Crystal record: Ti4ZrC4 (I4/m)

Ti4ZrC4 was derived from Hf4ZrC4 (I4/m) by replacing Hf by Ti.

The geometry is from r2SCAN (VASP, 520 eV cutoff) under symmetry constraints. Values from PBEsol (VASP), the machine-learned potential PET-MAD-S 1.6 and N12 (VASP) follow a separate relaxation.

Computing times, on virtual CPUs of a shared Intel Xeon server
Method | k-points | One run
r2SCAN (VASP) | 8×8×8 | not given
PBEsol (VASP) | 8×8×8 | not given
N12 (VASP) | 8×8×8 | not given
PET-MAD-S 1.6 | n/a | under 1 s on 1 CPU
PBEsol+DMFT (w2dynamics) | 10×10×10 | 9.6 min on 8 CPUs
One run is the wall time to compute the 9-atom cell from scratch, at fixed geometry with those k-points, plus any analysis of its bands, orbitals and charges, which differs between methods. DMFT's k-points and times are for primitive cells, which can have fewer atoms, and one run covers its bands and all the iterations of its loop.

The formation energy's elemental references include diamond-cubic C. N12 is a nonseparable gradient functional of the Minnesota family, fitted to molecules and solids. The density of states is a broadened average over interpolated bands, and can be 20% or more from the value at the Fermi level itself.

The crystal is tetragonal (I4/m). Its primitive cell in fractional coordinates:
a, b, c = 5.445, 5.445, 5.445 Å; α, β, γ = 99.01°, 99.01°, 133.38°
C 0.1033 0.6955 0.7988
C 0.8967 0.3045 0.2012
C 0.3045 0.1033 0.4078
C 0.6955 0.8967 0.5922
Zr 0 0 0
Ti 0.1808 0.3872 0.568
Ti 0.8192 0.6128 0.432
Ti 0.6128 0.1808 0.7936
Ti 0.3872 0.8192 0.2064

At 0 K, PET-MAD-S 1.6 finds no imaginary vibration in a supercell of 72 atoms.

Method | Formation energy (eV/atom) | Volume per atom (Å³) | Bulk modulus (GPa) | Density of states at E_F (states/eV per atom)
r2SCAN | −0.979 | 11.97 | n/a | 0.28
PBEsol | −0.867 | 11.66 | n/a | 0.30
PET-MAD-S 1.6 | −0.987 | 12.02 | 182 | n/a
N12 | −0.783 | 11.41 | n/a | 0.30

It has no band gap in r2SCAN, and the states at the Fermi level are mainly Ti d. Dynamical mean-field theory (PBEsol+DMFT in w2dynamics; U = 3.7 eV and J = 0.57 eV on Ti d) describes the paramagnet at 600 K. Such results depend on U and J. The paramagnet is a Fermi liquid. It has a mass enhancement of 1.1 and no large unscreened d moment.